Relaxed structures: Ti3WAl8

One point defect at a time was put into Ti3WAl8: Al vacancy (next to 8 Al, 2 Ti and 2 W); W-on-Ti antisite (site 1 of 3); Al-on-Ti antisite (site 3 of 3). The perfect cell has 36 atoms. Its lattice was held, and the atoms relaxed.

Ti3WAl8 (Amm2), relaxed in r2SCAN+D3(BJ):
{"group": "Amm2", "cell": {"a": 7.857, "b": 3.868, "c": 11.997}, "sites": [["Al", "2a", 0, 0, 0.4996], ["Al", "2b", 0.5, 0, 0.4997], ["Al", "4c", 0.25, 0, 0.9999], ["Al", "4c", 0.2508, 0, 0.3267], ["Al", "4c", 0.252, 0, 0.6725], ["Ti", "2a", 0, 0, 0.157], ["Ti", "2a", 0, 0, 0.8431], ["Ti", "2b", 0.5, 0, 0.1557], ["W", "2b", 0.5, 0, 0.8465]]}

A neutral Al vacancy (next to 8 Al, 2 Ti and 2 W) in Ti3WAl8 (Amm2), 36-atom cell, relaxed in r2SCAN:
{"group": "Amm2", "cell": {"a": 7.903, "b": 11.675, "c": 12.067}, "sites": [["Al", "2a", 0, 0, 0.5007], ["Al", "4c", 0.2503, 0, 0.0001], ["Al", "4c", 0.2532, 0, 0.327], ["Al", "4c", 0.2595, 0, 0.6715], ["Al", "4d", 0, 0.1686, 0.0005], ["Al", "4e", 0.5, 0.1689, 0.0007], ["Al", "8f", 0.2492, 0.1668, 0.1724], ["Al", "8f", 0.2509, 0.1666, 0.8284], ["Al", "8f", 0.2584, 0.1606, 0.5004], ["Ti", "2a", 0, 0, 0.1568], ["Ti", "2a", 0, 0, 0.8429], ["Ti", "2b", 0.5, 0, 0.8438], ["Ti", "4d", 0, 0.1651, 0.6561], ["Ti", "4d", 0, 0.1659, 0.3445], ["Ti", "4e", 0.5, 0.1685, 0.34], ["W", "2b", 0.5, 0, 0.1552], ["W", "4e", 0.5, 0.1715, 0.6573]]}

A neutral Al vacancy (next to 8 Al, 2 Ti and 2 W) in Ti3WAl8 (Amm2), 36-atom cell, relaxed in PBEsol:
{"group": "Amm2", "cell": {"a": 7.873, "b": 11.654, "c": 12.038}, "sites": [["Al", "2a", 0, 0, 0.5009], ["Al", "4c", 0.25, 0, 0.0001], ["Al", "4c", 0.2535, 0, 0.3269], ["Al", "4c", 0.2596, 0, 0.6716], ["Al", "4d", 0, 0.1689, 0.0005], ["Al", "4e", 0.5, 0.1689, 0.0005], ["Al", "8f", 0.2488, 0.1669, 0.1727], ["Al", "8f", 0.2507, 0.1667, 0.828], ["Al", "8f", 0.259, 0.1597, 0.5003], ["Ti", "2a", 0, 0, 0.1568], ["Ti", "2a", 0, 0, 0.8431], ["Ti", "2b", 0.5, 0, 0.8437], ["Ti", "4d", 0, 0.1648, 0.656], ["Ti", "4d", 0, 0.1657, 0.3447], ["Ti", "4e", 0.5, 0.1682, 0.3396], ["W", "2b", 0.5, 0, 0.1555], ["W", "4e", 0.5, 0.1714, 0.6578]]}

A neutral W-on-Ti antisite (site 1 of 3) in Ti3WAl8 (Amm2), 36-atom cell, relaxed in r2SCAN:
{"group": "Amm2", "cell": {"a": 7.903, "b": 11.675, "c": 12.067}, "sites": [["Al", "2a", 0, 0, 0.5009], ["Al", "2b", 0.5, 0, 0.5003], ["Al", "4c", 0.2501, 0, 0.0022], ["Al", "4c", 0.2504, 0, 0.6733], ["Al", "4c", 0.2505, 0, 0.326], ["Al", "4d", 0, 0.167, 0.0006], ["Al", "4e", 0.5, 0.1673, 0.0011], ["Al", "8f", 0.2502, 0.1667, 0.5004], ["Al", "8f", 0.251, 0.1654, 0.1732], ["Al", "8f", 0.2521, 0.1672, 0.8273], ["Ti", "2a", 0, 0, 0.8436], ["Ti", "2b", 0.5, 0, 0.8442], ["Ti", "4d", 0, 0.1659, 0.3422], ["Ti", "4d", 0, 0.167, 0.6572], ["Ti", "4e", 0.5, 0.1652, 0.3434], ["W", "2a", 0, 0, 0.1538], ["W", "2b", 0.5, 0, 0.1541], ["W", "4e", 0.5, 0.1648, 0.6537]]}

A neutral W-on-Ti antisite (site 1 of 3) in Ti3WAl8 (Amm2), 36-atom cell, relaxed in PBEsol:
{"group": "Amm2", "cell": {"a": 7.873, "b": 11.654, "c": 12.038}, "sites": [["Al", "2a", 0, 0, 0.501], ["Al", "2b", 0.5, 0, 0.5004], ["Al", "4c", 0.25, 0, 0.0021], ["Al", "4c", 0.2504, 0, 0.6736], ["Al", "4c", 0.2506, 0, 0.3259], ["Al", "4d", 0, 0.1669, 0.0006], ["Al", "4e", 0.5, 0.1673, 0.001], ["Al", "8f", 0.25, 0.1667, 0.5004], ["Al", "8f", 0.2511, 0.1653, 0.1734], ["Al", "8f", 0.2518, 0.1672, 0.8269], ["Ti", "2a", 0, 0, 0.8436], ["Ti", "2b", 0.5, 0, 0.844], ["Ti", "4d", 0, 0.1657, 0.3424], ["Ti", "4d", 0, 0.167, 0.657], ["Ti", "4e", 0.5, 0.1653, 0.3433], ["W", "2a", 0, 0, 0.1544], ["W", "2b", 0.5, 0, 0.1542], ["W", "4e", 0.5, 0.165, 0.6538]]}

A neutral Al-on-Ti antisite (site 3 of 3) in Ti3WAl8 (Amm2), 36-atom cell, relaxed in r2SCAN:
{"group": "Amm2", "cell": {"a": 7.903, "b": 11.675, "c": 12.067}, "sites": [["Al", "2a", 0, 0, 0.5007], ["Al", "2b", 0.5, 0, 0.4998], ["Al", "2b", 0.5, 0, 0.8208], ["Al", "4c", 0.2439, 0, 0.6704], ["Al", "4c", 0.2492, 0, 0.3288], ["Al", "4c", 0.2589, 0, 0.9982], ["Al", "4d", 0, 0.1654, 0.0007], ["Al", "4e", 0.5, 0.1649, 0.0018], ["Al", "8f", 0.2511, 0.1682, 0.5001], ["Al", "8f", 0.2536, 0.1666, 0.8288], ["Al", "8f", 0.2547, 0.1665, 0.1742], ["Ti", "2a", 0, 0, 0.158], ["Ti", "2a", 0, 0, 0.8447], ["Ti", "4d", 0, 0.1664, 0.3432], ["Ti", "4d", 0, 0.169, 0.6581], ["Ti", "4e", 0.5, 0.1634, 0.3446], ["W", "2b", 0.5, 0, 0.1617], ["W", "4e", 0.5, 0.1597, 0.6551]]}

A neutral Al-on-Ti antisite (site 3 of 3) in Ti3WAl8 (Amm2), 36-atom cell, relaxed in PBEsol:
{"group": "Amm2", "cell": {"a": 7.873, "b": 11.654, "c": 12.038}, "sites": [["Al", "2a", 0, 0, 0.5004], ["Al", "2b", 0.5, 0, 0.4993], ["Al", "2b", 0.5, 0, 0.8206], ["Al", "4c", 0.2425, 0, 0.6705], ["Al", "4c", 0.2488, 0, 0.3283], ["Al", "4c", 0.2583, 0, 0.9986], ["Al", "4d", 0, 0.1655, 0.0009], ["Al", "4e", 0.5, 0.1656, 0.0023], ["Al", "8f", 0.2507, 0.1679, 0.5], ["Al", "8f", 0.253, 0.1668, 0.8285], ["Al", "8f", 0.2547, 0.1667, 0.1745], ["Ti", "2a", 0, 0, 0.1579], ["Ti", "2a", 0, 0, 0.8454], ["Ti", "4d", 0, 0.1664, 0.3432], ["Ti", "4d", 0, 0.1692, 0.658], ["Ti", "4e", 0.5, 0.1632, 0.3443], ["W", "2b", 0.5, 0, 0.1618], ["W", "4e", 0.5, 0.1589, 0.655]]}

A neutral Al-on-Ti antisite (site 3 of 3) in Ti3WAl8 (Amm2), 36-atom cell, relaxed in r2SCAN+D3(BJ):
{"group": "Amm2", "cell": {"a": 7.857, "b": 11.605, "c": 11.997}, "sites": [["Al", "2a", 0, 0, 0.5006], ["Al", "2b", 0.5, 0, 0.4998], ["Al", "2b", 0.5, 0, 0.8215], ["Al", "4c", 0.2439, 0, 0.6703], ["Al", "4c", 0.249, 0, 0.3291], ["Al", "4c", 0.2584, 0, 0.9981], ["Al", "4d", 0, 0.1653, 0.0006], ["Al", "4e", 0.5, 0.1647, 0.0014], ["Al", "8f", 0.2509, 0.1682, 0.5], ["Al", "8f", 0.2533, 0.1666, 0.8291], ["Al", "8f", 0.2542, 0.1664, 0.174], ["Ti", "2a", 0, 0, 0.158], ["Ti", "2a", 0, 0, 0.8445], ["Ti", "4d", 0, 0.1664, 0.3432], ["Ti", "4d", 0, 0.169, 0.6581], ["Ti", "4e", 0.5, 0.1636, 0.3445], ["W", "2b", 0.5, 0, 0.1618], ["W", "4e", 0.5, 0.1602, 0.6554]]}
